Orthorhombic Sn2BiNbO6 from first principles

This crystal was derived from Pb2BiNbO6 (Pmm2; itself made from PbTiO3 by substitution) by replacing Pb by Sn.

Structure relaxed by rVV10 in our DFT code. Also run on that structure: the hybrid HSE06@PBE (GPAW). Relaxed separately: r2SCAN+rVV10 (our DFT code).

Computing times, on virtual CPUs of a shared Intel Xeon (Granite Rapids) server
Method | k-points | One run
rVV10 (our DFT code) | 7×4×5 | 42 s on 1 CPU
r2SCAN+rVV10 (our DFT code) | 7×4×5 | 1.8 min on 1 CPU
HSE06@PBE (GPAW) | 4×2×3 | not given
One run is the wall time to compute the 10-atom cell from scratch, at fixed geometry with those k-points, plus any analysis of its bands, orbitals and charges, which differs between methods.

A machine-learned potential finds that this structure, once disturbed, distorts and gains at least 84 meV per atom. The HSE06@PBE k-mesh misses a band edge, which was reached by a step of 0.21 eV along the rVV10 bands. Spin-orbit coupling is left out of the properties listed below, though the crystal holds Bi. The geometry comes from the rVV10 functional, which tends to make lattice constants too large, by up to about 3%.

Band gap (eV): rVV10 gives 1.53, HSE06@PBE gives 2.64, r2SCAN+rVV10 gives 1.92
Formation energy (eV/atom): rVV10 gives −1.788, r2SCAN+rVV10 gives −1.744
Volume per atom (Å³): rVV10 gives 17.05, r2SCAN+rVV10 gives 16.11
Harmonic-mean electron mass (m_e): rVV10 gives 0.604
Highest TO phonon at Γ (cm⁻¹): rVV10 gives 820

In rVV10 the gap is indirect.

At 0 K, rVV10 finds it unstable, with imaginary vibration at the zone centre (down to 167i cm⁻¹).

The crystal is orthorhombic (Pmm2). Its primitive cell in POSCAR format:
Sn2BiNbO6
1.0
3.9236 0 0
0 8.0253 0
0 0 5.4161
O Nb Sn Bi
6 1 2 1
Direct
0.5 0.7329 0.5493
0 0 0.5674
0.5 0 0.9418
0.5 0.2671 0.5493
0 0.5 0.5138
0.5 0.5 0.0893
0.5 0.5 0.418
0 0.7782 0.818
0 0.2218 0.818
0.5 0 0.3547